Relaxed structures: Sc2BiSbO8

In Sc2BiSbO8, every Bi atom was replaced by P, As or Nb. Each began in the structure of Sc2BiSbO8, and the atoms and the lattice relaxed within its symmetry.

Sc2BiSbO8 (Cmmm), relaxed in r2SCAN (VASP):
{"group": "Cmmm", "cell": {"a": 6.675, "b": 6.933, "c": 6.444}, "sites": [["Bi", "2a", 0, 0, 0], ["O", "4g", 0.1933, 0.5, 0], ["O", "4h", 0.2057, 0.5, 0.5], ["O", "8n", 0, 0.1909, 0.2635], ["Sb", "2d", 0, 0, 0.5], ["Sc", "4l", 0, 0.5, 0.2568]]}

Sc2BiSbO8 (Cmmm), relaxed in PBEsol (VASP):
{"group": "Cmmm", "cell": {"a": 6.666, "b": 6.93, "c": 6.438}, "sites": [["Bi", "2a", 0, 0, 0], ["O", "4g", 0.1916, 0.5, 0], ["O", "4h", 0.2035, 0.5, 0.5], ["O", "8n", 0, 0.1922, 0.263], ["Sb", "2d", 0, 0, 0.5], ["Sc", "4l", 0, 0.5, 0.2564]]}

Sc2BiSbO8 (Cmmm), relaxed in r2SCAN+rVV10 (VASP):
{"group": "Cmmm", "cell": {"a": 6.668, "b": 6.912, "c": 6.442}, "sites": [["Bi", "2a", 0, 0, 0], ["O", "4g", 0.1921, 0.5, 0], ["O", "4h", 0.2057, 0.5, 0.5], ["O", "8n", 0, 0.1915, 0.2639], ["Sb", "2d", 0, 0, 0.5], ["Sc", "4l", 0, 0.5, 0.257]]}

Sc2PSbO8 (Cmmm), relaxed in PBEsol (VASP):
{"group": "Cmmm", "cell": {"a": 6.416, "b": 6.685, "c": 5.96}, "sites": [["O", "4g", 0.2362, 0.5, 0], ["O", "4h", 0.1994, 0.5, 0.5], ["O", "8n", 0, 0.1795, 0.2202], ["P", "2a", 0, 0, 0], ["Sb", "2d", 0, 0, 0.5], ["Sc", "4l", 0, 0.5, 0.2368]]}

Sc2PSbO8 (Cmmm), relaxed in r2SCAN+rVV10 (VASP):
{"group": "Cmmm", "cell": {"a": 6.406, "b": 6.668, "c": 5.955}, "sites": [["O", "4g", 0.2384, 0.5, 0], ["O", "4h", 0.2011, 0.5, 0.5], ["O", "8n", 0, 0.179, 0.2214], ["P", "2a", 0, 0, 0], ["Sb", "2d", 0, 0, 0.5], ["Sc", "4l", 0, 0.5, 0.237]]}

Sc2AsSbO8 (Cmmm), relaxed in PBEsol (VASP):
{"group": "Cmmm", "cell": {"a": 6.503, "b": 6.801, "c": 6.103}, "sites": [["As", "2a", 0, 0, 0], ["O", "4g", 0.2202, 0.5, 0], ["O", "4h", 0.2011, 0.5, 0.5], ["O", "8n", 0, 0.1841, 0.2352], ["Sb", "2d", 0, 0, 0.5], ["Sc", "4l", 0, 0.5, 0.2433]]}

Sc2AsSbO8 (Cmmm), relaxed in r2SCAN+rVV10 (VASP):
{"group": "Cmmm", "cell": {"a": 6.491, "b": 6.775, "c": 6.092}, "sites": [["As", "2a", 0, 0, 0], ["O", "4g", 0.2227, 0.5, 0], ["O", "4h", 0.2029, 0.5, 0.5], ["O", "8n", 0, 0.1832, 0.2351], ["Sb", "2d", 0, 0, 0.5], ["Sc", "4l", 0, 0.5, 0.2432]]}

Sc2NbSbO8 (Cmmm), relaxed in PBEsol (VASP):
{"group": "Cmmm", "cell": {"a": 6.61, "b": 6.835, "c": 6.292}, "sites": [["Nb", "2a", 0, 0, 0], ["O", "4g", 0.2049, 0.5, 0], ["O", "4h", 0.2044, 0.5, 0.5], ["O", "8n", 0, 0.1875, 0.2486], ["Sb", "2d", 0, 0, 0.5], ["Sc", "4l", 0, 0.5, 0.2485]]}

Sc2NbSbO8 (Cmmm), relaxed in r2SCAN+rVV10 (VASP):
{"group": "Cmmm", "cell": {"a": 6.625, "b": 6.835, "c": 6.323}, "sites": [["Nb", "2a", 0, 0, 0], ["O", "4g", 0.2032, 0.5, 0], ["O", "4h", 0.2066, 0.5, 0.5], ["O", "8n", 0, 0.1878, 0.2524], ["Sb", "2d", 0, 0, 0.5], ["Sc", "4l", 0, 0.5, 0.2503]]}

Sc2NbSbO8 (Cmmm), held on the lattice of Sc2BiSbO8, relaxed in r2SCAN (VASP):
{"group": "Cmmm", "cell": {"a": 6.675, "b": 6.933, "c": 6.444}, "sites": [["Nb", "2a", 0, 0, 0], ["O", "4g", 0.2055, 0.5, 0], ["O", "4h", 0.206, 0.5, 0.5], ["O", "8n", 0, 0.1843, 0.2499], ["Sb", "2d", 0, 0, 0.5], ["Sc", "4l", 0, 0.5, 0.2491]]}

Sc2NbSbO8 (Cmmm), held on the lattice of Sc2BiSbO8, relaxed in PBEsol (VASP):
{"group": "Cmmm", "cell": {"a": 6.666, "b": 6.93, "c": 6.438}, "sites": [["Nb", "2a", 0, 0, 0], ["O", "4g", 0.2046, 0.5, 0], ["O", "4h", 0.2038, 0.5, 0.5], ["O", "8n", 0, 0.1849, 0.2479], ["Sb", "2d", 0, 0, 0.5], ["Sc", "4l", 0, 0.5, 0.2479]]}

Sc2NbSbO8 (Cmmm), held on the lattice of Sc2BiSbO8, relaxed in r2SCAN+rVV10 (VASP):
{"group": "Cmmm", "cell": {"a": 6.668, "b": 6.913, "c": 6.441}, "sites": [["Nb", "2a", 0, 0, 0], ["O", "4g", 0.2031, 0.5, 0], ["O", "4h", 0.2061, 0.5, 0.5], ["O", "8n", 0, 0.1857, 0.252], ["Sb", "2d", 0, 0, 0.5], ["Sc", "4l", 0, 0.5, 0.25]]}
